Magnetic moments of KSrCrO3 (Cmce)

The starting structure is that of KBaFeO3 (Cmce), with Fe replaced by Cr, and Ba replaced by Sr.

Method
VASP relaxed the atoms and the lattice in PBE+U, with PBE PAW potentials (O, K_sv, Cr_pv, Sr_sv), a 520 eV cutoff, Gaussian smearing of 0.05 eV, U = 3.7 eV on Cr d and 5×5×2 k-points along the computed cell's own vectors. r2SCAN was run once at that geometry, with no U, from the same starting spins. Its potential for Cr has the 3p shell in the core. The spins are collinear and spin–orbit coupling is left out, so no moment has an orbital part. An atom's moment is the part within a sphere round it, so the atoms' moments needn't add up to the cell's. In a test, such moments on V to Ni lay typically 0.2 to 0.4 μB from measured ordered moments. In a test, a search of spin orders like the one below ended with antiparallel spins for three in four known antiferromagnets, and with parallel ones for seven in eight ferromagnets.

Computing times, on virtual CPUs of a shared server
Method | k-points | Work | Runs | Total CPU time
PBE+U (VASP) | 5×5×2 | 1 cell of 24 atoms, relaxed | 10 | 11 h
r2SCAN (VASP) | 5×5×2 | 1 cell of 24 atoms, fixed geometry | 1 | 1.9 h
A total includes any relaxation, mostly from another method's geometry, and further runs for band edges, spin states, other properties or references, whose cells and meshes can differ.

A machine-learned potential finds that the relaxed structure, once disturbed, distorts and gains about 7 meV per atom or more. The PBE+U formation energy is against the pure elements, each relaxed by the same method but with no U on Cr. It includes the fitted corrections of Wang et al. (2021) that the Materials Project uses: −0.687 eV for each O and −1.999 eV for each Cr. In a test on known compounds, such values lay typically 0.05 eV per atom from measured enthalpies, and over 0.18 in one case of ten. It doesn't show whether the crystal is stable against other compounds.

Results
Net spin moment of the 24-atom cell: PBE+U gives 0.00 μB, r2SCAN gives 0.00 μB
Formation energy: PBE+U gives −2.295 eV/atom
Volume: PBE+U gives 16.81 Å³ per atom

In PBE+U the state given has antiparallel spins that cancel, and a gap at the computed k-points. Its spins started with sizes of 4 μB on Cr. The crystal was first relaxed from a start with parallel spins, and two other patterns of signs were then tried at that geometry. The lower lay 23 meV per atom of Cr below the first state, so it was relaxed in its turn and is the one given. The first had parallel spins, with a net moment of 12.00 μB for this cell. An order that wasn't tried may lie lower. The relaxation kept the symmetry of the atoms and their starting spins. Any distortions of under 0.02 Å were then averaged out.

Structure
The crystal is orthorhombic (Cmce). Its 24-atom cell in JSON:
{"lattice_angstrom": [[2.8265, -5.6681, 0.0], [2.8265, 5.6681, 0.0], [0.0, 0.0, 12.588]], "species": ["O", "O", "O", "O", "O", "O", "O", "O", "O", "O", "O", "O", "K", "K", "K", "K", "Cr", "Cr", "Cr", "Cr", "Sr", "Sr", "Sr", "Sr"], "fractional": [[0.4439, 0.0561, 0.25], [0.0561, 0.4439, 0.75], [0.5561, 0.9439, 0.75], [0.9439, 0.5561, 0.25], [0.9218, 0.0782, 0.3837], [0.0782, 0.9218, 0.6163], [0.5782, 0.4218, 0.8837], [0.1767, 0.8233, 0.0375], [0.6767, 0.3233, 0.4625], [0.3233, 0.6767, 0.5375], [0.8233, 0.1767, 0.9625], [0.4218, 0.5782, 0.1163], [0.9669, 0.0331, 0.1431], [0.0331, 0.9669, 0.8569], [0.5331, 0.4669, 0.6431], [0.4669, 0.5331, 0.3569], [0.7358, 0.2642, 0.8348], [0.2358, 0.7642, 0.6652], [0.2642, 0.7358, 0.1652], [0.7642, 0.2358, 0.3348], [0.1419, 0.8581, 0.4244], [0.3581, 0.6419, 0.9244], [0.6419, 0.3581, 0.0756], [0.8581, 0.1419, 0.5756]]}

Spin moments in μB, in the same order of atoms:
PBE+U: 0.00 0.00 0.00 0.00 −0.02 0.02 −0.02 0.00 0.00 0.00 0.00 0.02 0.00 0.00 0.00 0.00 2.81 −2.81 −2.81 2.81 0.00 0.00 0.00 0.00
r2SCAN: 0.00 0.00 0.00 0.00 0.00 0.00 0.00 −0.03 0.03 −0.03 0.03 0.00 0.00 0.00 0.00 0.00 2.68 −2.68 −2.68 2.68 0.00 0.00 0.00 0.00